Cr4BC (I422)

This crystal was built from Cr2B (I4/mcm) by replacing 50% of the B by C in an ordered pattern.

Structure relaxed by r2SCAN in the program VASP. Also run on that structure: the hybrid HSE06 (VASP). Relaxed separately: PBEsol (VASP) and the machine-learned potential MACE-MPA-0.

Computing times, on virtual CPUs of a shared Intel Xeon server
Method | k-points | One run
r2SCAN (VASP) | 11×11×11 | not given
r2SCAN (GPAW) | 11×11×11 | 2.5 min on 8 CPUs
PBEsol (VASP) | 11×11×11 | not given
M11-L (VASP) | 11×11×11 | not given
TPSS (Quantum ESPRESSO) | 11×11×11 | not given
HSE06 (VASP) | 10×10×10 | not given
MN12-SX (VASP) | 10×10×10 | not given
MACE-MPA-0 | n/a | under 1 s on 1 CPU
PBEsol+DMFT (w2dynamics) | 16×16×16 | not given
One run is the wall time to compute the 6-atom cell from scratch, at fixed geometry with those k-points, plus any analysis of its bands, orbitals and charges, which differs between methods. HSE06 (VASP) takes its exact exchange from every second k-point along each axis. MN12-SX (VASP) takes its exact exchange from every second k-point along each axis. DMFT's k-points and times are for primitive cells, which can have fewer atoms, and one run covers its bands and all the iterations of its loop.

The properties listed below are for a state with no moment on Cr. The formation energy's elemental references include diamond-cubic C. HSE06 tends to make a metal's bands too wide and its moments too large, so a GGA is often nearer to measurement. The density of states is a broadened average over interpolated bands, and can be 20% or more from the value at the Fermi level itself. The k-mesh alone can make changes of about 3% in the density of states, so its trend here is hardly resolved.

{"space_group": "I422 (No. 97)", "abc_angstrom": [5.03, 5.03, 4.264], "angles": [90, 90, 90], "sites": [["C", "2a", 0, 0, 0], ["B", "2b", 0, 0, 0.5], ["Cr", "8j", 0.1678, 0.3322, 0.25]]}

Property | r2SCAN | HSE06 | PBEsol | MACE-MPA-0
Formation energy (eV/atom) | 0.013 | n/a | −0.232 | −0.209
Volume per atom (Å³) | 8.99 | n/a | 8.88 | 8.94
Bulk modulus (GPa) | n/a | n/a | n/a | 342
Density of states at E_F (states/eV per atom) | 0.77 | 0.47 | 0.85 | n/a

It has no band gap in r2SCAN, and the states at the Fermi level are mainly Cr d. It has none in HSE06 or MN12-SX either. Dynamical mean-field theory (PBEsol+DMFT in w2dynamics; U = 4.5 eV and J = 0.7 eV on Cr d) describes the paramagnet at 600 K. Such results depend on U and J. The paramagnet is a Fermi liquid. It has a mass enhancement of 1.3 and no large unscreened d moment.

At 0 K, MACE-MPA-0 finds it unstable, with imaginary vibration at the zone centre (down to 276i cm⁻¹).